Relaxed structures: SnGeS4

A uniaxial stress strained SnGeS4 along [100]. Positive strain is tensile. The atoms and the rest of the lattice relaxed, so that the only stress is the imposed one.

SnGeS4 (I-4), +0.8% uniaxial strain along [100], relaxed in PBEsol (VASP):
{"group": "C2", "cell": {"a": 8.105, "b": 9.337, "c": 5.721, "beta": 134.89}, "sites": [["Ge", "2b", 0, 0.2502, 0.5], ["S", "4c", 0.2267, 0.3717, 0.9714], ["S", "4c", 0.244, 0.1284, 0.5171], ["Sn", "2a", 0, 0.9997, 0]]}

SnGeS4 (I-4), +1.6% uniaxial strain along [100], relaxed in PBEsol (VASP):
{"group": "C2", "cell": {"a": 8.152, "b": 9.27, "c": 5.744, "beta": 134.76}, "sites": [["Ge", "2b", 0, 0.2504, 0.5], ["S", "4c", 0.2266, 0.3718, 0.9699], ["S", "4c", 0.2418, 0.1283, 0.5148], ["Sn", "2a", 0, 0.9994, 0]]}

SnGeS4 (I-4), +2.4% uniaxial strain along [100], relaxed in PBEsol (VASP):
{"group": "C2", "cell": {"a": 8.201, "b": 9.206, "c": 5.769, "beta": 134.66}, "sites": [["Ge", "2b", 0, 0.2505, 0.5], ["S", "4c", 0.2265, 0.372, 0.9683], ["S", "4c", 0.2397, 0.1282, 0.5125], ["Sn", "2a", 0, 0.9991, 0]]}

SnGeS4 (I-4), +2.4% uniaxial strain along [100], other dimensions held, relaxed in PBEsol (VASP):
{"group": "C2", "cell": {"a": 8.154, "b": 9.405, "c": 5.697, "beta": 134.32}, "sites": [["Ge", "2b", 0, 0.749, 0.5], ["S", "4c", 0.227, 0.6283, 0.4838], ["S", "4c", 0.2387, 0.8712, 0.9664], ["Sn", "2a", 0, 0.0019, 0]]}
